Relaxed structures: Si2CGe

A uniaxial stress strained Si2CGe along [010]. Positive strain is tensile. Indices refer to the conventional cell of the ordered crystal (Pmm2). On the tetragonal axes of the simpler crystal in which Si and Ge aren't told apart, [010] is of the type <100>. The atoms and the rest of the lattice relaxed, so that the only stress is the imposed one.

Si2CGe (Pmm2), relaxed in optPBE-vdW (VASP):
{"group": "Pmm2", "cell": {"a": 3.489, "b": 3.587, "c": 5.118}, "sites": [["C", "1a", 0, 0, 0.5127], ["Ge", "1b", 0, 0.5, 0.2912], ["Si", "1c", 0.5, 0, 0.7078], ["Si", "1d", 0.5, 0.5, 0.9884]]}

Si2CGe (Pmm2), relaxed in optB86b-vdW (VASP):
{"group": "Pmm2", "cell": {"a": 3.456, "b": 3.563, "c": 5.092}, "sites": [["C", "1a", 0, 0, 0.5116], ["Ge", "1b", 0, 0.5, 0.2935], ["Si", "1c", 0.5, 0, 0.7065], ["Si", "1d", 0.5, 0.5, 0.9884]]}

Si2CGe (Pmm2), relaxed in HSE06 (our DFT code):
{"group": "Pmm2", "cell": {"a": 3.459, "b": 3.529, "c": 5.064}, "sites": [["C", "1a", 0, 0, 0.5114], ["Ge", "1b", 0, 0.5, 0.2925], ["Si", "1c", 0.5, 0, 0.7058], ["Si", "1d", 0.5, 0.5, 0.9903]]}

Si2CGe (Pmm2), relaxed in vdW-DF (SIESTA):
{"group": "Pmm2", "cell": {"a": 3.536, "b": 3.638, "c": 5.186}, "sites": [["C", "1a", 0, 0, 0.5141], ["Ge", "1b", 0, 0.5, 0.2895], ["Si", "1c", 0.5, 0, 0.7093], ["Si", "1d", 0.5, 0.5, 0.9871]]}

Si2CGe (Pmm2), -0.75% uniaxial strain along [010], relaxed in PBEsol (our DFT code) (doubtful: the k-mesh, or the interpolation on it, may be too coarse):
{"group": "Pmm2", "cell": {"a": 3.377, "b": 3.543, "c": 5.124}, "sites": [["C", "1a", 0, 0, 0.5105], ["Ge", "1b", 0, 0.5, 0.2997], ["Si", "1c", 0.5, 0, 0.7046], ["Si", "1d", 0.5, 0.5, 0.9852]]}

Si2CGe (Pmm2), -0.75% uniaxial strain along [010], relaxed in optB86b-vdW (VASP):
{"group": "Pmm2", "cell": {"a": 3.463, "b": 3.537, "c": 5.1}, "sites": [["C", "1a", 0, 0, 0.5118], ["Ge", "1b", 0, 0.5, 0.2926], ["Si", "1c", 0.5, 0, 0.7061], ["Si", "1d", 0.5, 0.5, 0.9895]]}

Si2CGe (Pmm2), -0.75% uniaxial strain along [010], relaxed in r2SCAN (our DFT code):
{"group": "Pmm2", "cell": {"a": 3.466, "b": 3.514, "c": 5.077}, "sites": [["C", "1a", 0, 0, 0.5118], ["Ge", "1b", 0, 0.5, 0.2912], ["Si", "1c", 0.5, 0, 0.706], ["Si", "1d", 0.5, 0.5, 0.991]]}

Si2CGe (Pmm2), -0.75% uniaxial strain along [010], relaxed in HSE06 (our DFT code):
{"group": "Pmm2", "cell": {"a": 3.461, "b": 3.502, "c": 5.076}, "sites": [["C", "1a", 0, 0, 0.5115], ["Ge", "1b", 0, 0.5, 0.292], ["Si", "1c", 0.5, 0, 0.7054], ["Si", "1d", 0.5, 0.5, 0.9911]]}

Si2CGe (Pmm2), -0.75% uniaxial strain along [010], relaxed in vdW-DF (SIESTA):
{"group": "Pmm2", "cell": {"a": 3.539, "b": 3.61, "c": 5.196}, "sites": [["C", "1a", 0, 0, 0.514], ["Ge", "1b", 0, 0.5, 0.2891], ["Si", "1c", 0.5, 0, 0.7089], ["Si", "1d", 0.5, 0.5, 0.988]]}

Si2CGe (Pmm2), -1.5% uniaxial strain along [010], relaxed in PBEsol (our DFT code) (doubtful: the k-mesh, or the interpolation on it, may be too coarse):
{"group": "Pmm2", "cell": {"a": 3.414, "b": 3.516, "c": 5.101}, "sites": [["C", "1a", 0, 0, 0.5109], ["Ge", "1b", 0, 0.5, 0.2968], ["Si", "1c", 0.5, 0, 0.7043], ["Si", "1d", 0.5, 0.5, 0.9879]]}

Si2CGe (Pmm2), -1.5% uniaxial strain along [010], relaxed in optB86b-vdW (VASP):
{"group": "Pmm2", "cell": {"a": 3.47, "b": 3.51, "c": 5.109}, "sites": [["C", "1a", 0, 0, 0.512], ["Ge", "1b", 0, 0.5, 0.2918], ["Si", "1c", 0.5, 0, 0.7056], ["Si", "1d", 0.5, 0.5, 0.9906]]}

Si2CGe (Pmm2), -1.5% uniaxial strain along [010], relaxed in r2SCAN (our DFT code):
{"group": "Pmm2", "cell": {"a": 3.469, "b": 3.487, "c": 5.088}, "sites": [["C", "1a", 0, 0, 0.5119], ["Ge", "1b", 0, 0.5, 0.2907], ["Si", "1c", 0.5, 0, 0.7055], ["Si", "1d", 0.5, 0.5, 0.9919]]}

Si2CGe (Pmm2), -1.5% uniaxial strain along [010], relaxed in HSE06 (our DFT code):
{"group": "Pmm2", "cell": {"a": 3.462, "b": 3.476, "c": 5.088}, "sites": [["C", "1a", 0, 0, 0.5116], ["Ge", "1b", 0, 0.5, 0.2916], ["Si", "1c", 0.5, 0, 0.705], ["Si", "1d", 0.5, 0.5, 0.9918]]}

Si2CGe (Pmm2), -1.5% uniaxial strain along [010], relaxed in vdW-DF (SIESTA):
{"group": "Pmm2", "cell": {"a": 3.541, "b": 3.583, "c": 5.206}, "sites": [["C", "1a", 0, 0, 0.514], ["Ge", "1b", 0, 0.5, 0.2887], ["Si", "1c", 0.5, 0, 0.7085], ["Si", "1d", 0.5, 0.5, 0.9887]]}

Si2CGe (Pmm2), -2.25% uniaxial strain along [010], relaxed in PBEsol (our DFT code) (doubtful: the k-mesh, or the interpolation on it, may be too coarse):
{"group": "Pmm2", "cell": {"a": 3.441, "b": 3.489, "c": 5.094}, "sites": [["C", "1a", 0, 0, 0.5116], ["Ge", "1b", 0, 0.5, 0.2944], ["Si", "1c", 0.5, 0, 0.7038], ["Si", "1d", 0.5, 0.5, 0.9902]]}

Si2CGe (Pmm2), -2.25% uniaxial strain along [010], relaxed in optPBE-vdW (VASP):
{"group": "Pmm2", "cell": {"a": 3.5, "b": 3.506, "c": 5.148}, "sites": [["C", "1a", 0, 0, 0.5128], ["Ge", "1b", 0, 0.5, 0.2897], ["Si", "1c", 0.5, 0, 0.7065], ["Si", "1d", 0.5, 0.5, 0.9911]]}

Si2CGe (Pmm2), -2.25% uniaxial strain along [010], relaxed in optB86b-vdW (VASP):
{"group": "Pmm2", "cell": {"a": 3.475, "b": 3.483, "c": 5.118}, "sites": [["C", "1a", 0, 0, 0.5122], ["Ge", "1b", 0, 0.5, 0.2911], ["Si", "1c", 0.5, 0, 0.705], ["Si", "1d", 0.5, 0.5, 0.9916]]}

Si2CGe (Pmm2), -2.25% uniaxial strain along [010], relaxed in r2SCAN (our DFT code):
{"group": "Pmm2", "cell": {"a": 3.461, "b": 3.472, "c": 5.099}, "sites": [["C", "1a", 0, 0, 0.488], ["Ge", "1c", 0.5, 0, 0.7097], ["Si", "1b", 0, 0.5, 0.2951], ["Si", "1d", 0.5, 0.5, 0.0073]]}

Si2CGe (Pmm2), -2.25% uniaxial strain along [010], relaxed in HSE06 (our DFT code):
{"group": "Pmm2", "cell": {"a": 3.449, "b": 3.464, "c": 5.1}, "sites": [["C", "1a", 0, 0, 0.4883], ["Ge", "1c", 0.5, 0, 0.7088], ["Si", "1b", 0, 0.5, 0.2955], ["Si", "1d", 0.5, 0.5, 0.0074]]}

Si2CGe (Pmm2), -2.25% uniaxial strain along [010], relaxed in vdW-DF (SIESTA):
{"group": "Pmm2", "cell": {"a": 3.543, "b": 3.556, "c": 5.216}, "sites": [["C", "1a", 0, 0, 0.514], ["Ge", "1b", 0, 0.5, 0.2884], ["Si", "1c", 0.5, 0, 0.7081], ["Si", "1d", 0.5, 0.5, 0.9895]]}

Si2CGe (Pmm2), -2.25% uniaxial strain along [010], other dimensions held, relaxed in PBEsol (our DFT code) (doubtful: the k-mesh, or the interpolation on it, may be too coarse):
{"group": "Pmm2", "cell": {"a": 3.363, "b": 3.489, "c": 5.12}, "sites": [["C", "1a", 0, 0, 0.5106], ["Ge", "1b", 0, 0.5, 0.2992], ["Si", "1c", 0.5, 0, 0.7038], ["Si", "1d", 0.5, 0.5, 0.9864]]}

Si2CGe (Pmm2), -2.25% uniaxial strain along [010], other dimensions held, relaxed in optB86b-vdW (VASP):
{"group": "Pmm2", "cell": {"a": 3.455, "b": 3.483, "c": 5.092}, "sites": [["C", "1a", 0, 0, 0.5121], ["Ge", "1b", 0, 0.5, 0.292], ["Si", "1c", 0.5, 0, 0.705], ["Si", "1d", 0.5, 0.5, 0.991]]}

Si2CGe (Pmm2), -2.25% uniaxial strain along [010], other dimensions held, relaxed in r2SCAN (our DFT code):
{"group": "Pmm2", "cell": {"a": 3.461, "b": 3.463, "c": 5.067}, "sites": [["C", "1a", 0, 0, 0.4879], ["Ge", "1c", 0.5, 0, 0.7093], ["Si", "1b", 0, 0.5, 0.2953], ["Si", "1d", 0.5, 0.5, 0.0076]]}

Si2CGe (Pmm2), -2.25% uniaxial strain along [010], other dimensions held, relaxed in HSE06 (our DFT code):
{"group": "Pmm2", "cell": {"a": 3.449, "b": 3.459, "c": 5.064}, "sites": [["C", "1a", 0, 0, 0.4882], ["Ge", "1c", 0.5, 0, 0.7084], ["Si", "1b", 0, 0.5, 0.2958], ["Si", "1d", 0.5, 0.5, 0.0076]]}

Si2CGe (Pmm2), -2.25% uniaxial strain along [010], other dimensions held, relaxed in vdW-DF (SIESTA):
{"group": "Pmm2", "cell": {"a": 3.536, "b": 3.556, "c": 5.186}, "sites": [["C", "1a", 0, 0, 0.5141], ["Ge", "1b", 0, 0.5, 0.2886], ["Si", "1c", 0.5, 0, 0.7079], ["Si", "1d", 0.5, 0.5, 0.9894]]}
